Relaxed structures: TiSi3C4

In TiSi3C4, every Ti atom was replaced by V, Zr, Hf or Ta. Each began in the structure of TiSi3C4, and the atoms and the lattice relaxed within its symmetry.

TiSi3C4 (P3m1), relaxed in PBEsol (GPAW):
{"group": "P3m1", "cell": {"a": 3.127, "c": 20.759}, "sites": [["C", "1a", 0, 0, 0.0044], ["C", "1a", 0, 0, 0.2469], ["C", "1a", 0, 0, 0.4883], ["C", "1a", 0, 0, 0.7622], ["C", "1b", "1/3", "2/3", 0.1253], ["C", "1b", "1/3", "2/3", 0.6251], ["C", "1c", "2/3", "1/3", 0.3675], ["C", "1c", "2/3", "1/3", 0.8829], ["Si", "1a", 0, 0, 0.0959], ["Si", "1a", 0, 0, 0.3384], ["Si", "1a", 0, 0, 0.853], ["Si", "1b", "1/3", "2/3", 0.2171], ["Si", "1c", "2/3", "1/3", 0.4598], ["Si", "1c", "2/3", "1/3", 0.9746], ["Ti", "1a", 0, 0, 0.588], ["Ti", "1b", "1/3", "2/3", 0.7228]]}

ZrSi3C4 (P3m1), unstable to distortion according to a learned potential, relaxed in PBEsol (GPAW):
{"group": "P3m1", "cell": {"a": 3.179, "c": 21.399}, "sites": [["C", "1a", 0, 0, 0.0086], ["C", "1a", 0, 0, 0.243], ["C", "1a", 0, 0, 0.4764], ["C", "1a", 0, 0, 0.775], ["C", "1b", "1/3", "2/3", 0.1254], ["C", "1b", "1/3", "2/3", 0.6264], ["C", "1c", "2/3", "1/3", 0.3595], ["C", "1c", "2/3", "1/3", 0.891], ["Si", "1a", 0, 0, 0.0976], ["Si", "1a", 0, 0, 0.3321], ["Si", "1a", 0, 0, 0.8628], ["Si", "1b", "1/3", "2/3", 0.2147], ["Si", "1c", "2/3", "1/3", 0.4493], ["Si", "1c", "2/3", "1/3", 0.9802], ["Zr", "1a", 0, 0, 0.5813], ["Zr", "1b", "1/3", "2/3", 0.7287]]}

HfSi3C4 (P3m1), unstable to distortion according to a learned potential, relaxed in PBEsol (GPAW):
{"group": "P3m1", "cell": {"a": 3.18, "c": 21.322}, "sites": [["C", "1a", 0, 0, 0.0081], ["C", "1a", 0, 0, 0.2434], ["C", "1a", 0, 0, 0.4778], ["C", "1a", 0, 0, 0.7737], ["C", "1b", "1/3", "2/3", 0.1254], ["C", "1b", "1/3", "2/3", 0.6263], ["C", "1c", "2/3", "1/3", 0.3604], ["C", "1c", "2/3", "1/3", 0.8901], ["Hf", "1a", 0, 0, 0.582], ["Hf", "1b", "1/3", "2/3", 0.7281], ["Si", "1a", 0, 0, 0.0974], ["Si", "1a", 0, 0, 0.3327], ["Si", "1a", 0, 0, 0.8617], ["Si", "1b", "1/3", "2/3", 0.2149], ["Si", "1c", "2/3", "1/3", 0.4504], ["Si", "1c", "2/3", "1/3", 0.9796]]}

TaSi3C4 (P3m1), relaxed in PBEsol (GPAW):
{"group": "P3m1", "cell": {"a": 3.138, "c": 21.143}, "sites": [["C", "1a", 0, 0, 0.0071], ["C", "1a", 0, 0, 0.245], ["C", "1a", 0, 0, 0.4818], ["C", "1a", 0, 0, 0.7697], ["C", "1b", "1/3", "2/3", 0.1257], ["C", "1b", "1/3", "2/3", 0.6252], ["C", "1c", "2/3", "1/3", 0.3634], ["C", "1c", "2/3", "1/3", 0.8878], ["Si", "1a", 0, 0, 0.0972], ["Si", "1a", 0, 0, 0.3351], ["Si", "1a", 0, 0, 0.8592], ["Si", "1b", "1/3", "2/3", 0.216], ["Si", "1c", "2/3", "1/3", 0.4542], ["Si", "1c", "2/3", "1/3", 0.9781], ["Ta", "1a", 0, 0, 0.5833], ["Ta", "1b", "1/3", "2/3", 0.7232]]}

ZrSi3C4 (P3m1), held on the lattice of TiSi3C4, relaxed in PBEsol (GPAW):
{"group": "P3m1", "cell": {"a": 3.127, "c": 20.759}, "sites": [["C", "1a", 0, 0, 0.0086], ["C", "1a", 0, 0, 0.2429], ["C", "1a", 0, 0, 0.4756], ["C", "1a", 0, 0, 0.7751], ["C", "1b", "1/3", "2/3", 0.1253], ["C", "1b", "1/3", "2/3", 0.6261], ["C", "1c", "2/3", "1/3", 0.3592], ["C", "1c", "2/3", "1/3", 0.891], ["Si", "1a", 0, 0, 0.0981], ["Si", "1a", 0, 0, 0.3324], ["Si", "1a", 0, 0, 0.8634], ["Si", "1b", "1/3", "2/3", 0.2151], ["Si", "1c", "2/3", "1/3", 0.4494], ["Si", "1c", "2/3", "1/3", 0.9807], ["Zr", "1a", 0, 0, 0.5806], ["Zr", "1b", "1/3", "2/3", 0.7285]]}
